Relaxed structures: NiGe

Biaxial strain was applied to NiGe in the (100) plane. Positive strain is tensile. The atoms and the rest of the lattice relaxed, so that the only stress is the imposed one.

NiGe (Pnma), -0.8% biaxial strain in the (100) plane, relaxed in PBEsol (GPAW):
{"group": "Pnma", "cell": {"a": 5.364, "b": 3.414, "c": 5.688}, "sites": [["Ge", "4c", 0.1882, 0.25, 0.4117], ["Ni", "4c", 0.0073, 0.25, 0.8122]]}

NiGe (Pnma), -1.6% biaxial strain in the (100) plane, relaxed in PBEsol (GPAW):
{"group": "Pnma", "cell": {"a": 5.417, "b": 3.387, "c": 5.642}, "sites": [["Ge", "4c", 0.1879, 0.25, 0.4122], ["Ni", "4c", 0.0076, 0.25, 0.8136]]}

NiGe (Pnma), -2.4% biaxial strain in the (100) plane, relaxed in PBEsol (GPAW):
{"group": "Pnma", "cell": {"a": 5.474, "b": 3.359, "c": 5.596}, "sites": [["Ge", "4c", 0.1878, 0.25, 0.4127], ["Ni", "4c", 0.008, 0.25, 0.8148]]}

NiGe (Pnma), -2.4% biaxial strain in the (100) plane, other dimensions held, relaxed in PBEsol (GPAW):
{"group": "Pnma", "cell": {"a": 5.32, "b": 3.359, "c": 5.596}, "sites": [["Ge", "4c", 0.186, 0.25, 0.4118], ["Ni", "4c", 0.0089, 0.25, 0.8145]]}
